Crystal record: Nb2CoNi3Si4 (C222)

Nb2CoNi3Si4 was derived from NbNi2Si2 (I4/mmm) by replacing 25% of the Ni by Co in an ordered pattern.

Structure relaxed by PBEsol in our DFT code. Relaxed separately: the machine-learned potential SevenNet-0 and r2SCAN (our DFT code).

Computing times, on virtual CPUs of a shared AMD EPYC server
Method | k-points | One run
PBEsol (our DFT code) | 6×6×6 | 80 s on 1 CPU
r2SCAN (our DFT code) | 6×6×6 | 1.7 min on 1 CPU
rMS-RPBEl (VASP) | 6×6×6 | not given
SevenNet-0 | n/a | under 1 s on 1 CPU
One run is the wall time to compute the 10-atom cell from scratch, at fixed geometry with those k-points, plus any analysis of its bands, orbitals and charges, which differs between methods.

Bulk Nb2CoNi3Si4 was computed with parallel spins. At its relaxed geometry under PBEsol, one antiparallel start ends within 15 meV per magnetic atom, so the true order is left open.

The crystal is orthorhombic (C222). Its primitive cell in JSON:
{"lattice_angstrom": [[-3.5695, 3.5695, 0.0], [-3.5713, -3.5713, 0.0], [-1.7857, -1.7857, 4.9512]], "species": ["Si", "Si", "Si", "Si", "Co", "Ni", "Ni", "Ni", "Nb", "Nb"], "fractional": [[0.9984, 0.6178, 0.7679], [0.5016, 0.1144, 0.7679], [0.5016, 0.8856, 0.2321], [0.9984, 0.3822, 0.2321], [0.75, 0.0, 0.5], [0.25, 0.5, 0.5], [0.75, 0.5, 0.5], [0.25, 0.0, 0.5], [0.0001, 0.0, 0.0], [0.4999, 0.5, 0.0]]}

Method | Formation energy (eV/atom) | Spin moment per atom (μB) | Volume per atom (Å³) | Bulk modulus (GPa)
PBEsol | −0.642 | 0.08 | 12.62 | 211
SevenNet-0 | −0.560 | n/a | 13.12 | n/a
r2SCAN | −0.576 | 0.13 | 12.75 | n/a

It has no band gap in PBEsol, and the states at the Fermi level are mainly Nb d, Ni d and Co d.

At 0 K, PBEsol finds no imaginary vibration at the zone centre, though SevenNet-0 finds it unstable, with imaginary vibration at the zone centre (down to 40i cm⁻¹). Its PBEsol energy of mixing from NbNi2Si2 and NbCo2Si2 in the I4/mmm structure is +8 meV/atom.